Computed properties of TiRuCN (I-4m2)

This crystal was modelled from TiNbCN (I-4m2; itself made from TiNbN2 by substitution) by replacing Nb by Ru.

The geometry is from r2SCAN (our DFT code, 500 eV cutoff) under symmetry constraints. Single-point runs followed with the hybrid HSE06 (our DFT code). Values from PBEsol (our DFT code) and the machine-learned potential PET-MAD-S 1.6 follow a separate relaxation.

Computing times, on virtual CPUs of a shared AMD EPYC server
Method | k-points | One run
r2SCAN (our DFT code) | 11×11×11 | 66 s on 1 CPU
r2SCAN (VASP) | 11×11×11 | not given
PBEsol (our DFT code) | 11×11×11 | 49 s on 1 CPU
SCAN (VASP) | 11×11×11 | not given
HSE06 (our DFT code) | 9×9×9 | 60 s on 6 CPUs
HSE03 (our DFT code) | 9×9×9 | 48 s on 6 CPUs
PET-MAD-S 1.6 | n/a | under 1 s on 1 CPU
One run is the wall time to compute the 8-atom cell from scratch, at fixed geometry with those k-points, plus any analysis of its bands, orbitals and charges, which differs between methods.

A machine-learned potential finds that this structure, once disturbed, distorts and gains at least 19 meV per atom. The formation energy's elemental references include diamond-cubic C. HSE06 tends to make a metal's bands too wide and its moments too large, so a GGA is often nearer to measurement. The density of states is a broadened average over interpolated bands, and can be 20% or more from the value at the Fermi level itself.

Formation energy (eV/atom): r2SCAN gives −0.394, PBEsol gives −0.356, PET-MAD-S 1.6 gives −0.416
Volume per atom (Å³): r2SCAN gives 9.78, PBEsol gives 9.57, PET-MAD-S 1.6 gives 9.80
Density of states at E_F (states/eV per atom): r2SCAN gives 0.66, HSE06 gives 0.35, PBEsol gives 0.68

It has no band gap in r2SCAN. It has none in HSE06 or HSE03 either.

At 0 K, PBEsol finds it unstable, with imaginary vibration at the zone centre (down to 147i cm⁻¹).

Tetragonal, I-4m2 (No. 119), with a = 4.294 Å, c = 8.488 Å
C 4e (0, 0, 0.251)
N 4f (0, 1/2, 0.005)
Ti 2a (0, 0, 0), 2c (0, 1/2, 1/4)
Ru 2d (1/2, 0, 1/4), 2b (0, 0, 1/2)